Relaxed structures: CrN

In CrN, every Cr atom was replaced by Sc, Ti or In. Each began in the structure of CrN, and the atoms and the lattice relaxed within its symmetry.

CrN (I4/mmm), spin-polarized, relaxed in LAK (VASP):
{"group": "I4/mmm", "cell": {"a": 2.98, "c": 4.194}, "sites": [["Cr", "2a", 0, 0, 0], ["N", "2b", 0, 0, 0.5]]}

CrN (I4/mmm), spin-polarized, relaxed in BLYP (SIESTA):
{"group": "I4/mmm", "cell": {"a": 2.976, "c": 4.187}, "sites": [["Cr", "2a", 0, 0, 0], ["N", "2b", 0, 0, 0.5]]}
